Relaxed structures: SrPt2O6

In SrPt2O6, every Pt atom was replaced by Ni or Pd. Each began in the structure of SrPt2O6, and the atoms and the lattice relaxed within its symmetry.

SrPt2O6 (P-31m), relaxed in PBEsol (VASP):
{"group": "P-31m", "cell": {"a": 5.259, "c": 5.251}, "sites": [["O", "6k", 0, 0.3738, 0.2959], ["Pt", "2d", "1/3", "2/3", 0.5], ["Sr", "1a", 0, 0, 0]]}

SrPt2O6 (P-31m), relaxed in LDA (Quantum ESPRESSO):
{"group": "P-31m", "cell": {"a": 5.22, "c": 5.12}, "sites": [["O", "6k", 0, 0.3733, 0.2931], ["Pt", "2d", "1/3", "2/3", 0.5], ["Sr", "1a", 0, 0, 0]]}

SrPt2O6 (P-31m), relaxed in TM (VASP):
{"group": "P-31m", "cell": {"a": 5.264, "c": 5.304}, "sites": [["O", "6k", 0, 0.3738, 0.2944], ["Pt", "2d", "1/3", "2/3", 0.5], ["Sr", "1a", 0, 0, 0]]}

SrNi2O6 (P-31m), spin-polarized, relaxed in PBEsol (VASP):
{"group": "P-31m", "cell": {"a": 4.816, "c": 5.418}, "sites": [["Ni", "2d", "1/3", "2/3", 0.5], ["O", "6k", 0, 0.3799, 0.3084], ["Sr", "1a", 0, 0, 0]]}

SrNi2O6 (P-31m), spin-polarized, relaxed in TM (VASP):
{"group": "P-31m", "cell": {"a": 4.808, "c": 5.526}, "sites": [["Ni", "2d", "1/3", "2/3", 0.5], ["O", "6k", 0, 0.3766, 0.3091], ["Sr", "1a", 0, 0, 0]]}

SrPd2O6 (P-31m), relaxed in PBEsol (VASP):
{"group": "P-31m", "cell": {"a": 5.161, "c": 5.331}, "sites": [["O", "6k", 0, 0.373, 0.2971], ["Pd", "2d", "1/3", "2/3", 0.5], ["Sr", "1a", 0, 0, 0]]}

SrPd2O6 (P-31m), relaxed in LDA (Quantum ESPRESSO):
{"group": "P-31m", "cell": {"a": 5.139, "c": 5.205}, "sites": [["O", "6k", 0, 0.3724, 0.293], ["Pd", "2d", "1/3", "2/3", 0.5], ["Sr", "1a", 0, 0, 0]]}

SrPd2O6 (P-31m), relaxed in TM (VASP):
{"group": "P-31m", "cell": {"a": 5.167, "c": 5.403}, "sites": [["O", "6k", 0, 0.3721, 0.2963], ["Pd", "2d", "1/3", "2/3", 0.5], ["Sr", "1a", 0, 0, 0]]}

SrNi2O6 (P-31m), held on the lattice of SrPt2O6, spin-polarized, relaxed in r2SCAN (VASP):
{"group": "P-31m", "cell": {"a": 5.271, "c": 5.3}, "sites": [["Ni", "2d", "1/3", "2/3", 0.5], ["O", "6k", 0, 0.383, 0.3151], ["Sr", "1a", 0, 0, 0]]}

SrNi2O6 (P-31m), held on the lattice of SrPt2O6, spin-polarized, relaxed in PBEsol (VASP):
{"group": "P-31m", "cell": {"a": 5.259, "c": 5.25}, "sites": [["Ni", "2d", "1/3", "2/3", 0.5], ["O", "6k", 0, 0.3912, 0.3117], ["Sr", "1a", 0, 0, 0]]}

SrNi2O6 (P-31m), held on the lattice of SrPt2O6, spin-polarized, relaxed in TM (VASP):
{"group": "P-31m", "cell": {"a": 5.264, "c": 5.304}, "sites": [["Ni", "2d", "1/3", "2/3", 0.5], ["O", "6k", 0, 0.3839, 0.3125], ["Sr", "1a", 0, 0, 0]]}
